Relaxed structures: TiTa2Mo

The crystal structure of TiTa2Mo was changed from Immm to P4/mmm, Fm-3m or F-43m. The composition was held, and the atoms and the lattice relaxed within each structure's symmetry.

TiTa2Mo (Immm), relaxed in PBEsol (Quantum ESPRESSO):
{"group": "Immm", "cell": {"a": 3.22, "b": 4.575, "c": 9.048}, "sites": [["Mo", "2c", 0, 0, 0.5], ["Ta", "4j", 0, 0.5, 0.2376], ["Ti", "2a", 0, 0, 0]]}

TiTa2Mo (Immm), relaxed in rMS-RPBEl (VASP):
{"group": "Immm", "cell": {"a": 3.239, "b": 4.6, "c": 9.137}, "sites": [["Mo", "2c", 0, 0, 0.5], ["Ta", "4j", 0, 0.5, 0.2365], ["Ti", "2a", 0, 0, 0]]}

TiTa2Mo (Immm), relaxed in LAK (VASP):
{"group": "Immm", "cell": {"a": 3.296, "b": 4.712, "c": 9.265}, "sites": [["Mo", "2c", 0, 0, 0.5], ["Ta", "4j", 0, 0.5, 0.2342], ["Ti", "2a", 0, 0, 0]]}

TiTa2Mo (P4/mmm), relaxed in rMS-RPBEl (VASP):
{"group": "P4/mmm", "cell": {"a": 3.214, "c": 6.601}, "sites": [["Mo", "1b", 0, 0, 0.5], ["Ta", "2h", 0.5, 0.5, 0.2649], ["Ti", "1a", 0, 0, 0]]}

TiTa2Mo (P4/mmm), relaxed in LAK (VASP):
{"group": "P4/mmm", "cell": {"a": 3.274, "c": 6.715}, "sites": [["Mo", "1b", 0, 0, 0.5], ["Ta", "2h", 0.5, 0.5, 0.2669], ["Ti", "1a", 0, 0, 0]]}

TiTa2Mo (Fm-3m), relaxed in PBEsol (Quantum ESPRESSO):
{"group": "Fm-3m", "cell": {"a": 6.418}, "sites": [["Mo", "4b", 0, 0, 0.5], ["Ta", "8c", 0.25, 0.25, 0.25], ["Ti", "4a", 0, 0, 0]]}

TiTa2Mo (Fm-3m), relaxed in rMS-RPBEl (VASP):
{"group": "Fm-3m", "cell": {"a": 6.462}, "sites": [["Mo", "4b", 0, 0, 0.5], ["Ta", "8c", 0.25, 0.25, 0.25], ["Ti", "4a", 0, 0, 0]]}

TiTa2Mo (Fm-3m), relaxed in LAK (VASP):
{"group": "Fm-3m", "cell": {"a": 6.582}, "sites": [["Mo", "4b", 0, 0, 0.5], ["Ta", "8c", 0.25, 0.25, 0.25], ["Ti", "4a", 0, 0, 0]]}

TiTa2Mo (F-43m), relaxed in PBEsol (Quantum ESPRESSO):
{"group": "F-43m", "cell": {"a": 6.418}, "sites": [["Mo", "4d", 0.25, 0.25, 0.75], ["Ta", "4b", 0, 0, 0.5], ["Ta", "4c", 0.25, 0.25, 0.25], ["Ti", "4a", 0, 0, 0]]}

TiTa2Mo (F-43m), relaxed in rMS-RPBEl (VASP):
{"group": "F-43m", "cell": {"a": 6.461}, "sites": [["Mo", "4d", 0.25, 0.25, 0.75], ["Ta", "4b", 0, 0, 0.5], ["Ta", "4c", 0.25, 0.25, 0.25], ["Ti", "4a", 0, 0, 0]]}

TiTa2Mo (F-43m), relaxed in LAK (VASP):
{"group": "F-43m", "cell": {"a": 6.585}, "sites": [["Mo", "4d", 0.25, 0.25, 0.75], ["Ta", "4b", 0, 0, 0.5], ["Ta", "4c", 0.25, 0.25, 0.25], ["Ti", "4a", 0, 0, 0]]}
